Relaxed structures: ReSSe

Hydrostatic pressure was applied to ReSSe. The atoms and the lattice relaxed at each pressure.

ReSSe (P63mc), unstable to distortion according to a learned potential, relaxed in rev-vdW-DF2 (Quantum ESPRESSO):
{"group": "P6_3mc", "cell": {"a": 3.156, "c": 12.876}, "sites": [["Re", "2b", "1/3", "2/3", 0.7581], ["S", "2b", "1/3", "2/3", 0.3761], ["Se", "2b", "1/3", "2/3", 0.1158]]}

ReSSe (P63mc), at 1 GPa, relaxed in rev-vdW-DF2 (Quantum ESPRESSO):
{"group": "P6_3mc", "cell": {"a": 3.144, "c": 12.722}, "sites": [["Re", "2b", "1/3", "2/3", 0.7581], ["S", "2b", "1/3", "2/3", 0.378], ["Se", "2b", "1/3", "2/3", 0.1139]]}

ReSSe (P63mc), at 2 GPa, relaxed in rev-vdW-DF2 (Quantum ESPRESSO):
{"group": "P6_3mc", "cell": {"a": 3.133, "c": 12.598}, "sites": [["Re", "2b", "1/3", "2/3", 0.7581], ["S", "2b", "1/3", "2/3", 0.3795], ["Se", "2b", "1/3", "2/3", 0.1123]]}

ReSSe (P63mc), at 3 GPa, relaxed in rev-vdW-DF2 (Quantum ESPRESSO):
{"group": "P6_3mc", "cell": {"a": 3.122, "c": 12.494}, "sites": [["Re", "2b", "1/3", "2/3", 0.7581], ["S", "2b", "1/3", "2/3", 0.3809], ["Se", "2b", "1/3", "2/3", 0.111]]}

ReSSe (P63mc), at 4 GPa, relaxed in rev-vdW-DF2 (Quantum ESPRESSO):
{"group": "P6_3mc", "cell": {"a": 3.111, "c": 12.404}, "sites": [["Re", "2b", "1/3", "2/3", 0.758], ["S", "2b", "1/3", "2/3", 0.3822], ["Se", "2b", "1/3", "2/3", 0.1098]]}
